Relaxed structures: FeAlO4

One point defect at a time was put into FeAlO4: O vacancy (next to 2 Al and 1 Fe); Al vacancy; Fe-on-Al antisite. The perfect cell has 36 atoms. Its lattice was held, and the atoms relaxed.

FeAlO4 (I41md), spin-polarized, not the ground state, relaxed in r2SCAN+rVV10:
{"group": "I4_1md", "cell": {"a": 6.163, "c": 5.601}, "sites": [["Al", "4a", 0, 0, 0.5099], ["Fe", "4a", 0, 0, 0.9952], ["O", "8b", 0, 0.193, 0.2489], ["O", "8b", 0, 0.1963, 0.7627]]}

A neutral O vacancy (next to 2 Al and 1 Fe) in FeAlO4 (I41md), 36-atom cell, spin-polarized, not the ground state, relaxed in r2SCAN:
35
Lattice="-6.1797 0 0 0 -6.1797 0 -3.0898 -3.0898 8.411" pbc="T T T"
O -4.994 -6.128 0
O -1.186 -6.128 0
O -4.306 -3.155 0.01
O -1.874 -3.155 0.01
Al -6.18 -6.487 1.353
O -3.09 -4.992 1.404
Fe -3.09 -3.128 1.427
O -6.18 -2.091 1.372
O -3.09 -1.228 1.405
O -4.332 -3.154 2.728
O -1.847 -3.154 2.728
Fe -3.09 -6.185 2.8
O -5.008 -6.14 2.759
O -1.171 -6.14 2.759
Al -6.18 -2.973 2.927
O -3.09 -7.399 4.104
O -3.09 -4.966 4.101
Al -3.09 -3.098 4.141
Fe -6.18 -6.121 4.239
O -6.18 -4.254 4.228
O -6.18 -1.822 4.277
Al -3.09 -6.153 5.491
O -7.391 -6.141 5.538
O -4.968 -6.141 5.538
O -8.071 -3.058 5.614
O -4.288 -3.058 5.614
Fe -6.18 -3.067 5.68
O -3.09 -4.89 6.926
O -6.18 -8.05 6.967
O -3.09 -7.336 6.951
Al -6.18 -6.176 6.961
O -6.18 -4.295 6.975
Fe -3.09 -3.045 7.013
Fe -3.09 -6.147 8.285
Al -6.18 -3.09 8.379

A neutral O vacancy (next to 2 Al and 1 Fe) in FeAlO4 (I41md), 36-atom cell, spin-polarized, not the ground state, relaxed in PBEsol:
35
Lattice="-6.1784 0 0 0 -6.1784 0 -3.0892 -3.0892 8.4082" pbc="T T T"
O -4.305 -3.154 0.015
O -1.873 -3.154 0.015
Al -6.178 -6.474 1.351
O -3.089 -4.994 1.408
Fe -3.089 -3.13 1.421
O -6.178 -2.086 1.364
O -3.089 -1.228 1.408
O -4.336 -3.155 2.723
O -1.843 -3.155 2.723
Fe -3.089 -6.185 2.795
O -5.006 -6.138 2.765
O -1.172 -6.138 2.765
Al -6.178 -2.978 2.921
O -3.089 -7.403 4.103
O -3.089 -4.961 4.097
Al -3.089 -3.096 4.137
Fe -6.178 -6.121 4.232
O -6.178 -4.254 4.235
O -6.178 -1.825 4.282
Al -3.089 -6.153 5.49
O -7.394 -6.141 5.534
O -4.963 -6.141 5.534
O -8.071 -3.06 5.619
O -4.286 -3.06 5.619
Fe -6.178 -3.066 5.672
O -3.089 -4.893 6.936
O -6.178 -8.044 6.961
O -3.089 -7.336 6.957
Al -6.178 -6.174 6.961
O -6.178 -4.297 6.967
Fe -3.089 -3.038 7.006
Fe -3.089 -6.143 8.279
O -8.079 -9.212 8.4
O -4.278 -9.212 8.4
Al -6.178 -3.091 8.375

A neutral O vacancy (next to 2 Al and 1 Fe) in FeAlO4 (I41md), 36-atom cell, spin-polarized, not the ground state, relaxed in r2SCAN+rVV10:
35
Lattice="-6.1631 0 0 0 -6.1631 0 -3.0815 -3.0815 8.4008" pbc="T T T"
O -4.979 -6.108 0
O -1.185 -6.108 0
O -4.296 -3.148 0.01
O -1.867 -3.148 0.01
Al -6.163 -6.463 1.351
O -3.082 -4.978 1.402
Fe -3.082 -3.119 1.425
O -6.163 -2.081 1.369
O -3.082 -1.227 1.403
O -4.323 -3.148 2.725
O -1.84 -3.148 2.725
Fe -3.082 -6.168 2.797
O -4.993 -6.12 2.755
O -1.17 -6.12 2.755
Al -6.163 -2.968 2.92
O -3.082 -7.381 4.099
O -3.082 -4.952 4.097
Al -3.082 -3.09 4.136
Fe -6.163 -6.105 4.234
O -6.163 -4.244 4.224
O -6.163 -1.817 4.27
O -7.373 -6.126 5.532
O -4.953 -6.126 5.532
Al -3.082 -6.137 5.486
O -8.048 -3.05 5.606
O -4.278 -3.05 5.606
Fe -6.163 -3.059 5.673
O -3.082 -7.319 6.941
O -3.082 -4.877 6.919
O -6.163 -8.027 6.958
Al -6.163 -6.16 6.953
O -6.163 -4.286 6.967
Fe -3.082 -3.036 7.004
Fe -3.082 -6.134 8.279
Al -6.163 -3.082 8.368

A neutral Al vacancy in FeAlO4 (I41md), 36-atom cell, spin-polarized, not the ground state, relaxed in r2SCAN:
35
Lattice="-6.1797 0 0 0 -6.1797 0 -3.0898 -3.0898 8.411" pbc="T T T"
O -4.288 -3.09 0.014
O -1.891 -3.09 0.014
Fe -6.18 -3.09 0.081
O -6.18 -4.3 1.3
O -6.18 -1.879 1.3
O -3.09 -4.978 1.404
Fe -3.09 -3.09 1.423
O -3.09 -1.201 1.404
Al -6.18 -3.09 2.735
O -4.305 -3.09 2.736
O -1.875 -3.09 2.736
Fe -3.09 -6.18 2.849
O -4.932 -6.18 2.893
O -1.248 -6.18 2.893
O -3.09 -7.395 4.15
O -3.09 -4.964 4.15
Fe -6.18 -6.18 4.183
O -6.18 -4.293 4.192
Al -3.09 -3.09 4.164
O -6.18 -1.887 4.192
O -7.4 -6.18 5.557
O -4.959 -6.18 5.557
Al -3.09 -6.18 5.583
O -8.062 -3.09 5.596
Fe -6.18 -3.09 5.624
O -4.298 -3.09 5.596
O -6.18 -8.059 6.946
Al -6.18 -6.18 6.936
O -6.18 -4.3 6.946
O -3.09 -7.399 7.005
O -3.09 -4.961 7.005
Fe -3.09 -3.09 7.119
O -8.018 -3.09 8.221
O -4.342 -3.09 8.221
Al -6.18 -3.09 8.372

A neutral Al vacancy in FeAlO4 (I41md), 36-atom cell, spin-polarized, not the ground state, relaxed in PBEsol:
35
Lattice="-6.1784 0 0 0 -6.1784 0 -3.0892 -3.0892 8.4082" pbc="T T T"
O -4.275 -3.089 0.016
O -1.903 -3.089 0.016
Fe -6.178 -3.089 0.076
O -6.178 -4.302 1.268
O -6.178 -1.877 1.268
O -3.089 -4.988 1.419
Fe -3.089 -3.089 1.412
O -3.089 -1.191 1.419
Al -6.178 -3.089 2.73
O -4.309 -3.089 2.724
O -1.869 -3.089 2.724
O -4.945 -6.178 2.915
Fe -3.089 -6.178 2.855
O -1.234 -6.178 2.915
O -3.089 -7.4 4.148
O -3.089 -4.957 4.148
Fe -6.178 -6.178 4.165
O -6.178 -4.278 4.204
Al -3.089 -3.089 4.159
O -6.178 -1.9 4.204
O -7.394 -6.178 5.547
O -4.962 -6.178 5.547
Al -3.089 -6.178 5.581
O -8.072 -3.089 5.61
Fe -6.178 -3.089 5.618
O -4.285 -3.089 5.61
O -6.178 -8.06 6.939
Al -6.178 -6.178 6.936
O -6.178 -4.297 6.939
O -3.089 -7.387 7.018
O -3.089 -4.97 7.018
Fe -3.089 -3.089 7.115
O -8.012 -3.089 8.198
O -4.345 -3.089 8.198
Al -6.178 -3.089 8.387

A neutral Al vacancy in FeAlO4 (I41md), 36-atom cell, spin-polarized, not the ground state, relaxed in r2SCAN+rVV10:
35
Lattice="-6.1631 0 0 0 -6.1631 0 -3.0815 -3.0815 8.4008" pbc="T T T"
O -4.28 -3.082 0.012
O -1.883 -3.082 0.012
Fe -6.163 -3.082 0.078
O -6.163 -4.296 1.298
O -6.163 -1.867 1.298
O -3.082 -4.962 1.402
Fe -3.082 -3.082 1.422
O -3.082 -1.201 1.402
Al -6.163 -3.082 2.73
O -4.296 -3.082 2.733
O -1.867 -3.082 2.733
Fe -3.082 -6.163 2.843
O -4.92 -6.163 2.88
O -1.243 -6.163 2.88
O -3.082 -7.377 4.144
O -3.082 -4.949 4.144
Fe -6.163 -6.163 4.172
O -6.163 -4.282 4.187
Al -3.082 -3.082 4.161
O -6.163 -1.881 4.187
O -7.382 -6.163 5.547
O -4.944 -6.163 5.547
Al -3.082 -6.163 5.576
O -8.039 -3.082 5.592
Fe -6.163 -3.082 5.618
O -4.288 -3.082 5.592
O -6.163 -8.036 6.94
Al -6.163 -6.163 6.925
O -6.163 -4.29 6.94
O -3.082 -7.379 6.998
O -3.082 -4.947 6.998
Fe -3.082 -3.082 7.115
O -7.997 -3.082 8.222
O -4.329 -3.082 8.222
Al -6.163 -3.082 8.363

A neutral Fe-on-Al antisite in FeAlO4 (I41md), 36-atom cell, spin-polarized, not the ground state, relaxed in r2SCAN:
36
Lattice="-6.1797 0 0 0 -6.1797 0 -3.0898 -3.0898 8.411" pbc="T T T"
O -4.289 -3.09 0.003
O -1.891 -3.09 0.003
Fe -6.18 -6.18 1.343
O -6.18 -4.313 1.339
O -6.18 -1.867 1.339
O -3.09 -4.984 1.403
Fe -3.09 -3.09 1.42
O -3.09 -1.196 1.403
O -4.305 -3.09 2.726
O -1.874 -3.09 2.726
O -5.015 -6.18 2.786
Fe -3.09 -6.18 2.812
O -1.165 -6.18 2.786
Al -6.18 -3.09 2.766
O -3.09 -7.391 4.133
O -3.09 -4.968 4.133
Al -3.09 -3.09 4.137
O -6.18 -4.289 4.218
O -6.18 -1.891 4.218
Fe -6.18 -6.18 4.256
Al -3.09 -6.18 5.543
O -7.395 -6.18 5.556
O -4.964 -6.18 5.556
O -8.076 -3.09 5.607
Fe -6.18 -3.09 5.642
O -4.284 -3.09 5.607
O -6.18 -8.065 6.958
O -3.09 -7.381 7.008
Al -6.18 -6.18 6.968
O -3.09 -4.979 7.008
O -6.18 -4.294 6.958
Fe -3.09 -3.09 6.993
Fe -3.09 -6.18 8.397
O -8.064 -3.09 8.361
Al -6.18 -3.09 8.376
O -4.295 -3.09 8.361

A neutral Fe-on-Al antisite in FeAlO4 (I41md), 36-atom cell, spin-polarized, not the ground state, relaxed in PBEsol:
36
Lattice="-6.1784 0 0 0 -6.1784 0 -3.0892 -3.0892 8.4082" pbc="T T T"
O -4.29 -3.089 0.013
O -1.888 -3.089 0.013
Fe -6.178 -6.178 1.342
O -6.178 -4.317 1.339
O -6.178 -1.861 1.339
O -3.089 -4.98 1.408
Fe -3.089 -3.089 1.419
O -3.089 -1.198 1.408
O -4.31 -3.089 2.724
O -1.869 -3.089 2.724
O -4.993 -6.178 2.782
Fe -3.089 -6.178 2.791
O -1.185 -6.178 2.782
Al -6.178 -3.089 2.769
O -3.089 -7.391 4.115
O -3.089 -4.965 4.115
Al -3.089 -3.089 4.136
Fe -6.178 -6.178 4.239
O -6.178 -4.292 4.22
O -6.178 -1.886 4.22
O -7.391 -6.178 5.54
O -4.966 -6.178 5.54
Al -3.089 -6.178 5.534
O -8.072 -3.089 5.61
Fe -6.178 -3.089 5.633
O -4.285 -3.089 5.61
O -6.178 -8.06 6.961
O -3.089 -7.379 7.01
Al -6.178 -6.178 6.965
O -3.089 -4.978 7.01
O -6.178 -4.297 6.961
Fe -3.089 -3.089 6.994
Fe -3.089 -6.178 8.401
O -8.075 -3.089 8.38
Al -6.178 -3.089 8.374
O -4.282 -3.089 8.38

A neutral Fe-on-Al antisite in FeAlO4 (I41md), 36-atom cell, spin-polarized, not the ground state, relaxed in r2SCAN+rVV10:
36
Lattice="-6.1631 0 0 0 -6.1631 0 -3.0815 -3.0815 8.4008" pbc="T T T"
O -4.279 -3.082 0.003
O -1.884 -3.082 0.003
Fe -6.163 -6.163 1.34
O -6.163 -4.303 1.338
O -6.163 -1.86 1.338
O -3.082 -4.969 1.401
Fe -3.082 -3.082 1.419
O -3.082 -1.194 1.401
O -4.296 -3.082 2.724
O -1.867 -3.082 2.724
O -4.999 -6.163 2.783
Fe -3.082 -6.163 2.809
O -1.164 -6.163 2.783
Al -6.163 -3.082 2.763
O -3.082 -7.373 4.128
O -3.082 -4.953 4.128
Al -3.082 -3.082 4.132
O -6.163 -4.279 4.212
O -6.163 -1.884 4.212
Fe -6.163 -6.163 4.251
Al -3.082 -6.163 5.536
O -7.377 -6.163 5.55
O -4.949 -6.163 5.55
O -8.053 -3.082 5.599
Fe -6.163 -3.082 5.635
O -4.274 -3.082 5.599
O -6.163 -8.041 6.95
O -6.163 -4.285 6.95
O -3.082 -7.363 6.999
Al -6.163 -6.163 6.96
O -3.082 -4.963 6.999
Fe -3.082 -3.082 6.985
O -8.041 -3.082 8.35
O -4.285 -3.082 8.35
Fe -3.082 -6.163 8.387
Al -6.163 -3.082 8.365
